Tetragonal LiCuCl2 from first principles

LiCuCl2 was derived from LiAgCl2 (P4/mmm; itself made from AgCl by substitution) by replacing Ag by Cu.

Method
We optimised the atoms and lattice with plane-wave PBEsol in VASP, keeping the symmetry. We then ran the hybrid HSE06 (VASP) on the result. For comparison we relaxed it with the machine-learned potential PET-OMat-S.

Computing times, on virtual CPUs of a shared server
Method | k-points | One run
PBEsol (VASP) | 9×9×4 | 51 s on 1 CPU
HSE06 (VASP) | 5×5×3 | 11 min on 1 CPU
PET-OMat-S | n/a | under 1 s on 1 CPU
One run is the wall time to compute the 4-atom cell from scratch, at fixed geometry with those k-points, plus any analysis of its bands, orbitals and charges, which differs between methods.

A machine-learned potential finds that this structure, once disturbed, distorts and gains at least 343 meV per atom.

Structure
The crystal is tetragonal (P4/mmm). Its primitive cell in POSCAR format:
LiCuCl2
1.0
3.1573 0 0
0 3.1573 0
0 0 6.3624
Li Cl Cu
1 2 1
Direct
0 0 0.5
0.5 0.5 0.2476
0.5 0.5 0.7524
0 0 0

Stability
At 0 K, PBEsol finds it unstable, with imaginary vibration at the zone centre (down to 145i cm⁻¹).

Properties
Property | Method and value
Band gap (eV) | PBEsol gives 1.36, HSE06 gives 3.44
Formation energy (eV/atom) | PBEsol gives −0.778, PET-OMat-S gives −0.864
Volume per atom (Å³) | PBEsol gives 15.86, PET-OMat-S gives 16.85
Harmonic-mean electron mass (m_e) | PBEsol gives 0.330
Harmonic-mean hole mass (m_e) | PBEsol gives 1.80
Highest TO phonon at Γ (cm⁻¹) | PBEsol gives 246, PET-OMat-S gives 232

In PBEsol the gap is indirect; the valence edge is mainly Cu d; the conduction edge is mainly Cu s and Cl s.